Monoclinic ScInAl6N8 from first principles

ScInAl6N8 was derived from InAl3N4 (P3m1; itself made from AlN by substitution) by replacing 50% of the In by Sc in an ordered pattern.

We optimised the atoms and lattice with plane-wave PBEsol, keeping the symmetry. We then ran the hybrid HSE03 on the result. For comparison we relaxed it with the machine-learned potential PET-MAD-S 1.6.

Computing times, on virtual CPUs of a shared Intel Xeon (Granite Rapids) server
Method | k-points | One run
PBEsol | 7×7×7 | 4.5 min on 1 CPU
r2SCAN | 7×7×7 | 2.8 min on 1 CPU
HSE03 | 4×4×4 | 4.2 min on 4 CPUs
PET-MAD-S 1.6 | n/a | under 1 s on 1 CPU
One run is the wall time to compute the 16-atom cell from scratch, at fixed geometry with those k-points, plus any analysis of its bands, orbitals and charges, which differs between methods.

data_ScInAl6N8
_symmetry_space_group_name_H-M 'Cm'
_symmetry_Int_Tables_number 8
_cell_length_a 21.574
_cell_length_b 3.197
_cell_length_c 5.506
_cell_angle_alpha 90
_cell_angle_beta 104.78
_cell_angle_gamma 90
loop_
_atom_site_label
_atom_site_fract_x
_atom_site_fract_y
_atom_site_fract_z
N1 0.7091 0 0.3832
N2 0.2083 0 0.865
N3 0.0912 0 0.4245
N4 0.5914 0 0.9248
N5 0.9732 0 0.6411
N6 0.4733 0 0.141
N7 0.3537 0 0.6873
N8 0.8561 0 0.1894
Al1 0.6187 0 0.2858
Al2 0.1182 0 0.7857
Al3 0.8821 0 0.5522
Al4 0.3824 0 0.047
Al5 0.0004 0 0.3344
Al6 0.5004 0 0.834
Sc1 0.2497 0 0.5804
In1 0.7519 0 0.0842

At 0 K, PBEsol finds no imaginary vibration at the zone centre. Its PBEsol energy of mixing from InAl3N4 and ScAl3N4 in the P3m1 structure is −6 meV/atom.

Property | Method and value
Band gap (eV) | PBEsol gives 2.53, HSE03 gives 3.53
Formation energy (eV/atom) | PBEsol gives −1.252, PET-MAD-S 1.6 gives −1.412
Volume per atom (Å³) | PBEsol gives 11.47, PET-MAD-S 1.6 gives 11.51
Bulk modulus (GPa) | PET-MAD-S 1.6 gives 178
Harmonic-mean electron mass (m_e) | PBEsol gives 0.320

In PBEsol the gap is indirect; the valence edge is mainly N p.